Relaxed structures: Ru6Al5Sn

In Ru6Al5Sn, every Al atom was replaced by Zn, Ga or In. Each began in the structure of Ru6Al5Sn, and the atoms and the lattice relaxed within its symmetry.

Ru6Al5Sn (Cmmm), relaxed in SG4 (VASP):
{"group": "Cmmm", "cell": {"a": 4.264, "b": 12.79, "c": 6.028}, "sites": [["Al", "2b", 0, 0.5, 0], ["Al", "4i", 0, 0.1661, 0], ["Al", "4j", 0, 0.1698, 0.5], ["Ru", "4k", 0, 0, 0.2432], ["Ru", "8n", 0, 0.3308, 0.2456], ["Sn", "2c", 0, 0.5, 0.5]]}

Ru6Zn5Sn (Cmmm), spin-polarized, unstable to distortion according to a learned potential, relaxed in PBEsol (VASP):
{"group": "Cmmm", "cell": {"a": 4.271, "b": 12.818, "c": 6.031}, "sites": [["Ru", "4k", 0, 0, 0.2416], ["Ru", "8n", 0, 0.3276, 0.2422], ["Sn", "2c", 0, 0.5, 0.5], ["Zn", "2b", 0, 0.5, 0], ["Zn", "4i", 0, 0.1634, 0], ["Zn", "4j", 0, 0.1674, 0.5]]}

Ru6Ga5Sn (Cmmm), relaxed in PBEsol (VASP):
{"group": "Cmmm", "cell": {"a": 4.279, "b": 12.839, "c": 6.058}, "sites": [["Ga", "2b", 0, 0.5, 0], ["Ga", "4i", 0, 0.1657, 0], ["Ga", "4j", 0, 0.1683, 0.5], ["Ru", "4k", 0, 0, 0.2419], ["Ru", "8n", 0, 0.3299, 0.246], ["Sn", "2c", 0, 0.5, 0.5]]}

Ru6In5Sn (Cmmm), relaxed in PBEsol (VASP):
{"group": "Cmmm", "cell": {"a": 4.505, "b": 13.526, "c": 6.373}, "sites": [["In", "2b", 0, 0.5, 0], ["In", "4i", 0, 0.1667, 0], ["In", "4j", 0, 0.1696, 0.5], ["Ru", "4k", 0, 0, 0.2568], ["Ru", "8n", 0, 0.336, 0.251], ["Sn", "2c", 0, 0.5, 0.5]]}

Ru6In5Sn (Cmmm), relaxed in SG4 (VASP):
{"group": "Cmmm", "cell": {"a": 4.505, "b": 13.524, "c": 6.373}, "sites": [["In", "2b", 0, 0.5, 0], ["In", "4i", 0, 0.1667, 0], ["In", "4j", 0, 0.1695, 0.5], ["Ru", "4k", 0, 0, 0.2567], ["Ru", "8n", 0, 0.336, 0.251], ["Sn", "2c", 0, 0.5, 0.5]]}

Ru6Zn5Sn (Cmmm), held on the lattice of Ru6Al5Sn, spin-polarized, relaxed in r2SCAN (VASP):
{"group": "Cmmm", "cell": {"a": 4.275, "b": 12.822, "c": 6.049}, "sites": [["Ru", "4k", 0, 0, 0.2433], ["Ru", "8n", 0, 0.3266, 0.2416], ["Sn", "2c", 0, 0.5, 0.5], ["Zn", "2b", 0, 0.5, 0], ["Zn", "4i", 0, 0.1623, 0], ["Zn", "4j", 0, 0.1666, 0.5]]}

Ru6Zn5Sn (Cmmm), held on the lattice of Ru6Al5Sn, spin-polarized, relaxed in PBEsol (VASP):
{"group": "Cmmm", "cell": {"a": 4.264, "b": 12.791, "c": 6.029}, "sites": [["Ru", "4k", 0, 0, 0.2416], ["Ru", "8n", 0, 0.3276, 0.2422], ["Sn", "2c", 0, 0.5, 0.5], ["Zn", "2b", 0, 0.5, 0], ["Zn", "4i", 0, 0.1634, 0], ["Zn", "4j", 0, 0.1674, 0.5]]}
